Tetragonal AuGaBi2 from first principles

This crystal was modelled from TlInBi2 (P-4m2; itself made from InBi by substitution) by replacing In by Ga, then replacing Tl by Au.

How was it computed?
PBE: plane-wave DFT (GPAW), gave the structure
r2SCAN+SOC: meta-GGA DFT (VASP), at the PBE geometry
PET-OMAD-S: machine-learned potential, relaxed for itself

Computing times, on virtual CPUs of a shared server
Method | k-points | One run
PBE (GPAW) | 8×8×8 | 79 s on 2 CPUs
r2SCAN+SOC (VASP) | 8×8×8 | not given
PET-OMAD-S | n/a | under 1 s on 1 CPU
One run is the wall time to compute the 4-atom cell from scratch, at fixed geometry with those k-points, plus any analysis of its bands, orbitals and charges, which differs between methods.

The cell's proportions changed by 36% as it relaxed. A machine-learned potential finds that this structure, once disturbed, distorts and gains at least 51 meV per atom. The density of states is a broadened average over interpolated bands, and can be 20% or more from the value at the Fermi level itself. PBE: This metal's shear constants change too much with the k-mesh or smearing to give. The Fermi velocity is from interpolated bands, which at times puts it 10 to 20% too low.

Where are the atoms?
data_AuGaBi2
_symmetry_space_group_name_H-M 'P4/mmm'
_symmetry_Int_Tables_number 123
_cell_length_a 5.07
_cell_length_b 5.07
_cell_length_c 3.897
_cell_angle_alpha 90
_cell_angle_beta 90
_cell_angle_gamma 90
loop_
_atom_site_label
_atom_site_fract_x
_atom_site_fract_y
_atom_site_fract_z
Ga1 0 0 0
Au1 0.5 0.5 0
Bi1 0 0.5 0.5

What is known of its stability?
At 0 K, PET-OMAD-S finds a vibration that is very soft or unstable. In PBE it is unstable against its elements.

What does the calculation predict?
Property | Method and value
Formation energy (eV/atom) | PBE gives 0.069, PET-OMAD-S gives 0.077
Volume per atom (Å³) | PBE gives 25.04, PET-OMAD-S gives 23.85
Bulk modulus (GPa) | PET-OMAD-S gives 71
Density of states at E_F (states/eV per atom) | PBE gives 0.47, r2SCAN+SOC gives 0.51
Mean Fermi velocity (10⁵ m/s) | PBE gives 9.3, r2SCAN+SOC gives 7.3

It has no band gap in PBE.